Relaxed structures: Zr3TiAs4

One point defect at a time was put into Zr3TiAs4: Ti vacancy; As vacancy (site 2 of 4); Zr vacancy (site 2 of 3). The perfect cell has 32 atoms. Its lattice was held, and the atoms relaxed.

Zr3TiAs4 (P3m1), relaxed in SG4 (VASP):
{"group": "P3m1", "cell": {"a": 3.733, "c": 12.625}, "sites": [["As", "1a", 0, 0, 0.3937], ["As", "1a", 0, 0, 0.8772], ["As", "1b", "1/3", "2/3", 0.6516], ["As", "1c", "2/3", "1/3", 0.1363], ["Ti", "1c", "2/3", "1/3", 0.7745], ["Zr", "1b", "1/3", "2/3", 0.2733], ["Zr", "1b", "1/3", "2/3", 0.9999], ["Zr", "1c", "2/3", "1/3", 0.5142]]}

Zr3TiAs4 (P3m1), relaxed in r2SCAN+D3(BJ) (our DFT code):
{"group": "P3m1", "cell": {"a": 3.764, "c": 12.625}, "sites": [["As", "1a", 0, 0, 0.349], ["As", "1b", "1/3", "2/3", 0.8636], ["As", "1c", "2/3", "1/3", 0.1224], ["As", "1c", "2/3", "1/3", 0.6064], ["Ti", "1b", "1/3", "2/3", 0.2257], ["Zr", "1a", 0, 0, 0.7271], ["Zr", "1a", 0, 0, 0.9996], ["Zr", "1b", "1/3", "2/3", 0.4854]]}

A neutral Ti vacancy in Zr3TiAs4 (P3m1), 32-atom cell, relaxed in r2SCAN (our DFT code):
{"group": "P3m1", "cell": {"a": 7.574, "c": 12.678}, "sites": [["As", "1a", 0, 0, 0.1359], ["As", "1b", "1/3", "2/3", 0.6508], ["As", "1c", "2/3", "1/3", 0.3913], ["As", "1c", "2/3", "1/3", 0.8785], ["As", "3d", 0.0011, 0.5005, 0.1359], ["As", "3d", 0.1628, 0.3256, 0.8732], ["As", "3d", 0.1664, 0.3329, 0.3957], ["As", "3d", 0.3349, 0.1674, 0.6516], ["Ti", "3d", 0.0012, 0.5006, 0.7739], ["Zr", "1a", 0, 0, 0.5215], ["Zr", "1b", "1/3", "2/3", 0.0006], ["Zr", "1b", "1/3", "2/3", 0.2719], ["Zr", "3d", 0.3311, 0.1656, 0.0001], ["Zr", "3d", 0.3317, 0.1658, 0.2721], ["Zr", "3d", 0.5034, 0.0067, 0.517]]}

A neutral Ti vacancy in Zr3TiAs4 (P3m1), 32-atom cell, relaxed in PBEsol (our DFT code):
{"group": "P3m1", "cell": {"a": 7.478, "c": 12.607}, "sites": [["As", "1a", 0, 0, 0.136], ["As", "1b", "1/3", "2/3", 0.6515], ["As", "1c", "2/3", "1/3", 0.3922], ["As", "1c", "2/3", "1/3", 0.8779], ["As", "3d", 0.0023, 0.5012, 0.1354], ["As", "3d", 0.1597, 0.3193, 0.8704], ["As", "3d", 0.1668, 0.3336, 0.3961], ["As", "3d", 0.332, 0.166, 0.6538], ["Ti", "3d", 0.0019, 0.501, 0.7746], ["Zr", "1a", 0, 0, 0.52], ["Zr", "1b", "1/3", "2/3", 0.2725], ["Zr", "1b", "1/3", "2/3", 0.9978], ["Zr", "3d", 0.3317, 0.1659, 0], ["Zr", "3d", 0.3318, 0.1659, 0.2726], ["Zr", "3d", 0.5031, 0.0063, 0.5173]]}

A neutral Ti vacancy in Zr3TiAs4 (P3m1), 32-atom cell, relaxed in SG4 (VASP):
{"group": "P3m1", "cell": {"a": 7.467, "c": 12.625}, "sites": [["As", "1a", 0, 0, 0.1359], ["As", "1b", "1/3", "2/3", 0.6518], ["As", "1c", "2/3", "1/3", 0.3924], ["As", "1c", "2/3", "1/3", 0.8776], ["As", "3d", 0.0028, 0.5014, 0.1352], ["As", "3d", 0.1583, 0.3167, 0.8694], ["As", "3d", 0.1669, 0.3338, 0.3963], ["As", "3d", 0.3307, 0.1654, 0.6546], ["Ti", "3d", 0.0023, 0.5012, 0.7748], ["Zr", "1a", 0, 0, 0.5199], ["Zr", "1b", "1/3", "2/3", 0.2725], ["Zr", "1b", "1/3", "2/3", 0.9967], ["Zr", "3d", 0.3318, 0.1659, 0.2726], ["Zr", "3d", 0.332, 0.166, 0.9999], ["Zr", "3d", 0.5032, 0.0064, 0.5177]]}

A neutral Ti vacancy in Zr3TiAs4 (P3m1), 32-atom cell, relaxed in r2SCAN+D3(BJ) (our DFT code):
{"group": "P3m1", "cell": {"a": 7.527, "c": 12.625}, "sites": [["As", "1a", 0, 0, 0.1359], ["As", "1b", "1/3", "2/3", 0.6511], ["As", "1c", "2/3", "1/3", 0.3916], ["As", "1c", "2/3", "1/3", 0.8783], ["As", "3d", 0.0014, 0.5007, 0.1357], ["As", "3d", 0.1619, 0.3237, 0.8722], ["As", "3d", 0.1665, 0.333, 0.3958], ["As", "3d", 0.3337, 0.1669, 0.6524], ["Ti", "3d", 0.0013, 0.5007, 0.7739], ["Zr", "1a", 0, 0, 0.5216], ["Zr", "1b", "1/3", "2/3", 0.272], ["Zr", "1b", "1/3", "2/3", 0.9997], ["Zr", "3d", 0.3311, 0.1655, 0.0001], ["Zr", "3d", 0.3318, 0.1659, 0.2721], ["Zr", "3d", 0.5033, 0.0066, 0.5173]]}

A neutral As vacancy (site 2 of 4) in Zr3TiAs4 (P3m1), 32-atom cell, relaxed in r2SCAN (our DFT code):
{"group": "P3m1", "cell": {"a": 7.574, "c": 12.678}, "sites": [["As", "1b", "1/3", "2/3", 0.6512], ["As", "1c", "2/3", "1/3", 0.3961], ["As", "1c", "2/3", "1/3", 0.8764], ["As", "3d", 0.1656, 0.3312, 0.3909], ["As", "3d", 0.1659, 0.3318, 0.8803], ["As", "3d", 0.3319, 0.166, 0.6506], ["As", "3d", 0.5002, 0.0005, 0.1362], ["Ti", "1a", 0, 0, 0.7759], ["Ti", "3d", 0.0013, 0.5006, 0.7737], ["Zr", "1a", 0, 0, 0.514], ["Zr", "1b", "1/3", "2/3", 0.0003], ["Zr", "1b", "1/3", "2/3", 0.2727], ["Zr", "3d", 0.0025, 0.5013, 0.5152], ["Zr", "3d", 0.3448, 0.1724, 0.9996], ["Zr", "3d", 0.3459, 0.1729, 0.2736]]}

A neutral As vacancy (site 2 of 4) in Zr3TiAs4 (P3m1), 32-atom cell, relaxed in PBEsol (our DFT code):
{"group": "P3m1", "cell": {"a": 7.478, "c": 12.607}, "sites": [["As", "1b", "1/3", "2/3", 0.6518], ["As", "1c", "2/3", "1/3", 0.396], ["As", "1c", "2/3", "1/3", 0.8764], ["As", "3d", 0.1656, 0.3313, 0.3912], ["As", "3d", 0.166, 0.3321, 0.8795], ["As", "3d", 0.3322, 0.1661, 0.6512], ["As", "3d", 0.5003, 0.0007, 0.1361], ["Ti", "1a", 0, 0, 0.776], ["Ti", "3d", 0.0011, 0.5006, 0.7741], ["Zr", "1a", 0, 0, 0.5137], ["Zr", "1b", "1/3", "2/3", 0.273], ["Zr", "1b", "1/3", "2/3", 0.9999], ["Zr", "3d", 0.0026, 0.5013, 0.5148], ["Zr", "3d", 0.3429, 0.1715, 0.9994], ["Zr", "3d", 0.3444, 0.1722, 0.2737]]}

A neutral As vacancy (site 2 of 4) in Zr3TiAs4 (P3m1), 32-atom cell, relaxed in SG4 (VASP):
{"group": "P3m1", "cell": {"a": 7.467, "c": 12.625}, "sites": [["As", "1b", "1/3", "2/3", 0.652], ["As", "1c", "2/3", "1/3", 0.3956], ["As", "1c", "2/3", "1/3", 0.8768], ["As", "3d", 0.1657, 0.3314, 0.3914], ["As", "3d", 0.1661, 0.3322, 0.8791], ["As", "3d", 0.3323, 0.1661, 0.6514], ["As", "3d", 0.5004, 0.0007, 0.1361], ["Ti", "1a", 0, 0, 0.7759], ["Ti", "3d", 0.0007, 0.5003, 0.7741], ["Zr", "1a", 0, 0, 0.5139], ["Zr", "1b", "1/3", "2/3", 0.273], ["Zr", "1b", "1/3", "2/3", 0.9998], ["Zr", "3d", 0.0024, 0.5012, 0.5148], ["Zr", "3d", 0.3418, 0.1709, 0.9995], ["Zr", "3d", 0.3434, 0.1717, 0.2735]]}

A neutral As vacancy (site 2 of 4) in Zr3TiAs4 (P3m1), 32-atom cell, relaxed in r2SCAN+D3(BJ) (our DFT code):
{"group": "P3m1", "cell": {"a": 7.527, "c": 12.625}, "sites": [["As", "1b", "1/3", "2/3", 0.6514], ["As", "1c", "2/3", "1/3", 0.3953], ["As", "1c", "2/3", "1/3", 0.8772], ["As", "3d", 0.1656, 0.3313, 0.3912], ["As", "3d", 0.166, 0.332, 0.8798], ["As", "3d", 0.3321, 0.1661, 0.6509], ["As", "3d", 0.5001, 0.0002, 0.1361], ["Ti", "1a", 0, 0, 0.7758], ["Ti", "3d", 0.0008, 0.5004, 0.7737], ["Zr", "1a", 0, 0, 0.5142], ["Zr", "1b", "1/3", "2/3", 0.0002], ["Zr", "1b", "1/3", "2/3", 0.2727], ["Zr", "3d", 0.0022, 0.5011, 0.5152], ["Zr", "3d", 0.3427, 0.1713, 0], ["Zr", "3d", 0.3439, 0.1719, 0.2731]]}

A neutral Zr vacancy (site 2 of 3) in Zr3TiAs4 (P3m1), 32-atom cell, relaxed in r2SCAN (our DFT code):
{"group": "P3m1", "cell": {"a": 7.574, "c": 12.678}, "sites": [["As", "1a", 0, 0, 0.6507], ["As", "1b", "1/3", "2/3", 0.3943], ["As", "1b", "1/3", "2/3", 0.8753], ["As", "1c", "2/3", "1/3", 0.1373], ["As", "3d", 0.166, 0.3319, 0.1374], ["As", "3d", 0.3208, 0.1604, 0.3879], ["As", "3d", 0.3334, 0.1667, 0.8798], ["As", "3d", 0.5007, 0.0014, 0.65], ["Ti", "1c", "2/3", "1/3", 0.7715], ["Ti", "3d", 0.1655, 0.331, 0.7732], ["Zr", "1a", 0, 0, 0.007], ["Zr", "1c", "2/3", "1/3", 0.5146], ["Zr", "3d", 0.007, 0.5035, 0.0034], ["Zr", "3d", 0.1657, 0.3314, 0.5149], ["Zr", "3d", 0.5004, 0.0008, 0.273]]}

A neutral Zr vacancy (site 2 of 3) in Zr3TiAs4 (P3m1), 32-atom cell, relaxed in PBEsol (our DFT code):
{"group": "P3m1", "cell": {"a": 7.478, "c": 12.607}, "sites": [["As", "1a", 0, 0, 0.1374], ["As", "1b", "1/3", "2/3", 0.6514], ["As", "1c", "2/3", "1/3", 0.3943], ["As", "1c", "2/3", "1/3", 0.8754], ["As", "3d", 0.0047, 0.5024, 0.1388], ["As", "3d", 0.1661, 0.3322, 0.8798], ["As", "3d", 0.176, 0.352, 0.3859], ["As", "3d", 0.3306, 0.1653, 0.6504], ["Ti", "1a", 0, 0, 0.7724], ["Ti", "3d", 0.0026, 0.5013, 0.7738], ["Zr", "1a", 0, 0, 0.5116], ["Zr", "1b", "1/3", "2/3", 0.005], ["Zr", "3d", 0.0015, 0.5007, 0.5149], ["Zr", "3d", 0.3322, 0.1661, 0.2736], ["Zr", "3d", 0.3403, 0.1701, 0.0036]]}

A neutral Zr vacancy (site 2 of 3) in Zr3TiAs4 (P3m1), 32-atom cell, relaxed in SG4 (VASP):
{"group": "P3m1", "cell": {"a": 7.467, "c": 12.625}, "sites": [["As", "1a", 0, 0, 0.6515], ["As", "1b", "1/3", "2/3", 0.3943], ["As", "1b", "1/3", "2/3", 0.8754], ["As", "1c", "2/3", "1/3", 0.1374], ["As", "3d", 0.1636, 0.3272, 0.1394], ["As", "3d", 0.3122, 0.1561, 0.3851], ["As", "3d", 0.3348, 0.1674, 0.8799], ["As", "3d", 0.5016, 0.0031, 0.6504], ["Ti", "1c", "2/3", "1/3", 0.7724], ["Ti", "3d", 0.1653, 0.3306, 0.7738], ["Zr", "1a", 0, 0, 0.0047], ["Zr", "1c", "2/3", "1/3", 0.5107], ["Zr", "3d", 0.0072, 0.5036, 0.0039], ["Zr", "3d", 0.166, 0.332, 0.515], ["Zr", "3d", 0.5006, 0.0013, 0.2737]]}

A neutral Zr vacancy (site 2 of 3) in Zr3TiAs4 (P3m1), 32-atom cell, relaxed in r2SCAN+D3(BJ) (our DFT code):
{"group": "P3m1", "cell": {"a": 7.527, "c": 12.625}, "sites": [["As", "1a", 0, 0, 0.651], ["As", "1b", "1/3", "2/3", 0.3944], ["As", "1b", "1/3", "2/3", 0.8753], ["As", "1c", "2/3", "1/3", 0.1372], ["As", "3d", 0.1653, 0.3306, 0.1379], ["As", "3d", 0.319, 0.1595, 0.3873], ["As", "3d", 0.3337, 0.1668, 0.8797], ["As", "3d", 0.5008, 0.0017, 0.6502], ["Ti", "1c", "2/3", "1/3", 0.7716], ["Ti", "3d", 0.1656, 0.3312, 0.7732], ["Zr", "1a", 0, 0, 0.0067], ["Zr", "1c", "2/3", "1/3", 0.5139], ["Zr", "3d", 0.007, 0.5035, 0.0035], ["Zr", "3d", 0.1657, 0.3314, 0.5151], ["Zr", "3d", 0.5004, 0.0008, 0.273]]}
